Tetragonal LiNaMoO4 from first principles

This crystal was derived from LiAgMoO4 (I-4) by replacing Ag by Na.

How was it computed?
r2SCAN: meta-GGA DFT (our DFT code), gave the structure
HSE06: hybrid DFT (VASP), at the r2SCAN geometry
PBEsol: plane-wave DFT (our DFT code), relaxed for itself

Computing times, on virtual CPUs of a shared AMD EPYC server
Method | k-points | One run
r2SCAN (our DFT code) | 7×7×7 | 58 s on 1 CPU
PBEsol (our DFT code) | 7×7×7 | 41 s on 1 CPU
r2SCAN (our DFT code, second run) | 7×7×7 | 21 s on 1 CPU
DD-r2SCANH (VASP) | 4×4×4 | not given
HSE06 (VASP) | 4×4×4 | not given
RPA@r2SCAN (VASP) | n/a | not given
One run is the wall time to compute the 7-atom cell from scratch, at fixed geometry with those k-points, plus any analysis of its bands, orbitals and charges, which differs between methods. One run of DD-r2SCANH (VASP) leaves out the run for its permittivity. The RPA's time for a cell covers about twenty starts of its program, on the primitive cell and several k-meshes, which count as one run.

What does the calculation predict?
Property | Method and value
Band gap (eV) | r2SCAN gives 5.03, HSE06 gives 6.16, PBEsol gives 4.60
Formation energy (eV/atom) | r2SCAN gives −2.210, PBEsol gives −2.084
Volume per atom (Å³) | r2SCAN gives 15.95, PBEsol gives 16.11
Mean static permittivity | r2SCAN gives 4.6, PBEsol gives 4.8
Bulk modulus (GPa) | PBEsol gives 30
Harmonic-mean electron mass (m_e) | r2SCAN gives 3.082, PBEsol gives 4.825

In r2SCAN the gap is indirect; the valence edge is mainly O p; the conduction edge is mainly Mo d and O p. BEEF-vdW in the program VASP disagrees on the harmonic-mean electron mass, giving 7.995 m_e. The hybrid DD-r2SCANH in the program VASP disagrees on the band gap, giving 8.51 eV. The cohesive energies that follow leave out zero-point motion and spin-orbit coupling. Auxiliary-field quantum Monte Carlo (AFQMC, in our DFT code with VASP) gives a cohesive energy of 5.01 ± 0.09 eV/atom at the r2SCAN geometry, while PBEsol gives 5.43, r2SCAN gives 4.99, Hartree-Fock gives 2.54 and the RPA on Hartree-Fock's orbitals gives 4.37.

What is known of its stability?
At 0 K, r2SCAN finds no imaginary vibration at the zone centre. The RPA's numerical error is about 5 meV per atom in a crystal with a clear gap and 15 in one without, or at times three times that, so it doesn't resolve smaller differences. In RPA@r2SCAN (VASP), at the r2SCAN geometry, this crystal's formation energy from the elements is −2.116 eV/atom.

Where are the atoms?
data_LiNaMoO4
_symmetry_space_group_name_H-M 'I-4'
_symmetry_Int_Tables_number 82
_cell_length_a 5.225
_cell_length_b 5.225
_cell_length_c 8.18
_cell_angle_alpha 90
_cell_angle_beta 90
_cell_angle_gamma 90
loop_
_atom_site_label
_atom_site_fract_x
_atom_site_fract_y
_atom_site_fract_z
Li1 0 0 0
O1 0.3344 0.2211 0.3749
Mo1 0.5 0 0.25
Na1 0 0 0.5

Na has 4 O at 2.33 Å; Li has 4 O at 1.98 Å; Mo has 4 O at 1.77 Å.